Relaxed structures: GeSi2

In GeSi2, every Ge atom was replaced by C or Sn. Each began in the structure of GeSi2, and the atoms and the lattice relaxed within its symmetry.

GeSi2 (Cm), relaxed in PBEsol (GPAW):
{"group": "Cm", "cell": {"a": 16.992, "b": 3.903, "c": 7.801, "beta": 103.25}, "sites": [["Ge", "2a", 0.0015, 0.5, 0.2487], ["Ge", "2a", 0.2486, 0.5, 0.628], ["Ge", "2a", 0.3337, 0.5, 0.4132], ["Ge", "2a", 0.4995, 0, 0.752], ["Si", "2a", 0.0842, 0, 0.7941], ["Si", "2a", 0.0863, 0, 0.291], ["Si", "2a", 0.1642, 0, 0.5834], ["Si", "2a", 0.1677, 0, 0.0821], ["Si", "2a", 0.2489, 0.5, 0.1207], ["Si", "2a", 0.3334, 0.5, 0.9205], ["Si", "2a", 0.4142, 0, 0.9589], ["Si", "2a", 0.4177, 0, 0.4575]]}

CSi2 (Cm), relaxed in PBEsol (GPAW):
{"group": "Cm", "cell": {"a": 14.707, "b": 3.248, "c": 6.732, "beta": 103.68}, "sites": [["C", "2a", 0.0037, 0.5, 0.7334], ["C", "2a", 0.2636, 0.5, 0.5897], ["C", "2a", 0.3363, 0.5, 0.4477], ["C", "2a", 0.4812, 0, 0.2608], ["Si", "2a", 0.053, 0, 0.3029], ["Si", "2a", 0.0781, 0, 0.7668], ["Si", "2a", 0.1549, 0, 0.1003], ["Si", "2a", 0.1884, 0, 0.5722], ["Si", "2a", 0.2642, 0.5, 0.1673], ["Si", "2a", 0.3263, 0.5, 0.8783], ["Si", "2a", 0.4125, 0, 0.4724], ["Si", "2a", 0.438, 0, 0.9582]]}

SnSi2 (Cm), relaxed in PBEsol (GPAW):
{"group": "Cm", "cell": {"a": 17.895, "b": 4.094, "c": 8.178, "beta": 103.04}, "sites": [["Si", "2a", 0.0873, 0, 0.8022], ["Si", "2a", 0.0956, 0, 0.288], ["Si", "2a", 0.1566, 0, 0.5827], ["Si", "2a", 0.1713, 0, 0.0779], ["Si", "2a", 0.2456, 0.5, 0.1086], ["Si", "2a", 0.3321, 0.5, 0.9313], ["Si", "2a", 0.4053, 0, 0.9619], ["Si", "2a", 0.4222, 0, 0.4557], ["Sn", "2a", 0.0065, 0.5, 0.2422], ["Sn", "2a", 0.2446, 0.5, 0.6356], ["Sn", "2a", 0.3347, 0.5, 0.4028], ["Sn", "2a", 0.4979, 0, 0.7611]]}

SnSi2 (P1), held on the lattice of GeSi2, relaxed in PBEsol (GPAW):
12
Lattice="-0.0006 3.9074 0.0005 1.7896 -0.0012 -7.5962 -8.4792 -1.9524 0.0047" pbc="T T T"
Si -5.109 0.004 -7.324
Si -3.97 1.957 -7.079
Si -0.026 -0.004 -6.104
Sn -7.041 -0.003 -5.81
Sn -3.009 1.967 -4.824
Si -1.571 0.013 -4.422
Si -6.381 -0.024 -3.457
Sn -4.961 1.93 -3.044
Si -1.162 0.012 -2.176
Sn 0.281 1.966 -1.823
Si -3.954 1.953 -0.808
Si -2.791 -0.001 -0.575
